Relaxed structures: Y2Ga4ScAlN8

In Y2Ga4ScAlN8, every Sc atom was replaced by B or In. Each began in the structure of Y2Ga4ScAlN8, and the atoms and the lattice relaxed within its symmetry.

Y2Ga4ScAlN8 (Amm2), relaxed in r2SCAN (VASP):
{"group": "Amm2", "cell": {"a": 6.844, "b": 6.763, "c": 9.086}, "sites": [["Al", "2a", 0, 0, 0.4937], ["Ga", "8f", 0.2339, 0.2459, 0.7499], ["N", "4c", 0.2175, 0, 0.3646], ["N", "4c", 0.2316, 0, 0.8652], ["N", "4d", 0, 0.2279, 0.6183], ["N", "4e", 0.5, 0.2476, 0.6547], ["Sc", "2a", 0, 0, 0.0053], ["Y", "2b", 0.5, 0, 0.0012], ["Y", "2b", 0.5, 0, 0.4943]]}

Y2Ga4AlBN8 (Amm2), relaxed in PBEsol (VASP):
{"group": "Amm2", "cell": {"a": 7.073, "b": 6.521, "c": 7.935}, "sites": [["Al", "2a", 0, 0, 0.5035], ["B", "2a", 0, 0, 0.9835], ["Ga", "8f", 0.2178, 0.2446, 0.2478], ["N", "4c", 0.189, 0, 0.8768], ["N", "4c", 0.2157, 0, 0.3793], ["N", "4d", 0, 0.2181, 0.0943], ["N", "4e", 0.5, 0.2481, 0.1778], ["Y", "2b", 0.5, 0, 0.488], ["Y", "2b", 0.5, 0, 0.9775]]}

Y2Ga4AlInN8 (Amm2), relaxed in PBEsol (VASP):
{"group": "Amm2", "cell": {"a": 6.762, "b": 6.693, "c": 9.319}, "sites": [["Al", "2a", 0, 0, 0.4943], ["Ga", "8f", 0.2377, 0.2483, 0.7502], ["In", "2a", 0, 0, 0.0018], ["N", "4c", 0.2201, 0, 0.3669], ["N", "4c", 0.2418, 0, 0.8596], ["N", "4d", 0, 0.2272, 0.6229], ["N", "4e", 0.5, 0.2491, 0.652], ["Y", "2b", 0.5, 0, 0.002], ["Y", "2b", 0.5, 0, 0.4982]]}
